Magnetic moments of Sr2Ni3Al9 (Cmcm)

The starting structure is that of Ca2Pt3Al9 (Cmcm), with Pt replaced by Ni, and Ca replaced by Sr.

Method
VASP relaxed the atoms and the lattice in PBE, with PBE PAW potentials (Al, Ni_pv, Sr_sv), a 520 eV cutoff, Gaussian smearing of 0.1 eV and 4×4×3 k-points along the computed cell's own vectors. The spins are collinear and spin–orbit coupling is left out, so no moment has an orbital part. An atom's moment is the part within a sphere round it, so the atoms' moments needn't add up to the cell's.

Computing times, on virtual CPUs of a shared server
Method | k-points | Work | Runs | Total CPU time
PBE (VASP) | 4×4×3 | 1 cell of 28 atoms, relaxed | 4 | 3.9 h
A total includes any relaxation, mostly from another method's geometry, and further runs for band edges, spin states, other properties or references, whose cells and meshes can differ.

The PBE formation energy is against the pure elements, each relaxed by the same method, and has no fitted corrections. In a test on known compounds, such values lay typically 0.05 eV per atom from measured enthalpies, and over 0.18 in one case of ten. It doesn't show whether the crystal is stable against other compounds.

Structure
The crystal is orthorhombic, Cmcm (No. 63), with a = 13.014 Å, b = 7.615 Å, c = 9.621 Å. These and the sites are of the conventional cell, and the computed one has 28 atoms.

Element | Site | Position | Spin moment in PBE (μB)
Al | 16h | 0.1660, 0.1685, 0.0686 | 0.00
Al | 8g | 0.1026, 0.4431, 1/4 | 0.00
Al | 8f | 0, 0.6649, 0.0421 | 0.00
Al | 4c | 0, 0.1323, 1/4 | 0.00
Ni | 8e | 0.3311, 0, 0 | 0.00
Ni | 4a | 0, 0, 0 | 0.00
Sr | 8g | 0.3378, 0.3326, 1/4 | 0.00

Results
Net spin moment of the 28-atom cell: PBE gives 0.00 μB
Formation energy: PBE gives −0.395 eV/atom
Volume: PBE gives 17.02 Å³ per atom

In PBE the state given has no atom with a moment of 0.1 μB or more, and no gap or one of under 0.1 eV. Its spins started with sizes of 1.5 μB on Ni. The crystal was first relaxed from a start with parallel spins, and two other patterns of signs were then tried at that geometry. Both ended with much the same moments as the first. An order that wasn't tried may lie lower. The relaxation kept the symmetry of the atoms and their starting spins. Any distortions of under 0.02 Å were then averaged out.